Relaxed structures: ZnSe

The crystal structure of ZnSe was changed from wurtzite to P4/nmm, zinc blende or rocksalt. The composition was held, and the atoms and the lattice relaxed within each structure's symmetry.

ZnSe (P63mc), relaxed in PBE+D3(BJ) (VASP):
{"group": "P6_3mc", "cell": {"a": 3.993, "c": 6.571}, "sites": [["Se", "2b", "1/3", "2/3", 0.1257], ["Zn", "2b", "1/3", "2/3", 0.4993]]}

ZnSe (P63mc), relaxed in PBEsol+D3(BJ) (GPAW):
{"group": "P6_3mc", "cell": {"a": 3.934, "c": 6.469}, "sites": [["Se", "2b", "1/3", "2/3", 0.1256], ["Zn", "2b", "1/3", "2/3", 0.4994]]}

ZnSe (P4/nmm), relaxed in PBE+D3(BJ) (VASP):
{"group": "P4/nmm", "origin": 2, "cell": {"a": 4.072, "c": 5.192}, "sites": [["Se", "2c", 0.25, 0.25, 0.2855], ["Zn", "2a", 0.25, 0.75, 0]]}

ZnSe (P4/nmm), relaxed in PBEsol+D3(BJ) (GPAW):
{"group": "P4/nmm", "origin": 2, "cell": {"a": 4.008, "c": 4.966}, "sites": [["Se", "2c", 0.25, 0.25, 0.2958], ["Zn", "2a", 0.25, 0.75, 0]]}

ZnSe (P4/nmm), relaxed in r2SCAN+D3(BJ) (GPAW):
{"group": "P4/nmm", "origin": 2, "cell": {"a": 4.064, "c": 5.339}, "sites": [["Se", "2c", 0.25, 0.25, 0.2719], ["Zn", "2a", 0.25, 0.75, 0]]}

ZnSe (F-43m), relaxed in PBE+D3(BJ) (VASP):
{"group": "F-43m", "cell": {"a": 5.659}, "sites": [["Se", "4d", 0.25, 0.25, 0.75], ["Zn", "4a", 0, 0, 0]]}

ZnSe (Fm-3m), unstable to distortion according to a learned potential, relaxed in PBE+D3(BJ) (VASP):
{"group": "Fm-3m", "cell": {"a": 5.291}, "sites": [["Se", "4b", 0, 0, 0.5], ["Zn", "4a", 0, 0, 0]]}

ZnSe (Fm-3m), unstable to distortion according to a learned potential, relaxed in PBEsol+D3(BJ) (GPAW):
{"group": "Fm-3m", "cell": {"a": 5.203}, "sites": [["Se", "4b", 0, 0, 0.5], ["Zn", "4a", 0, 0, 0]]}
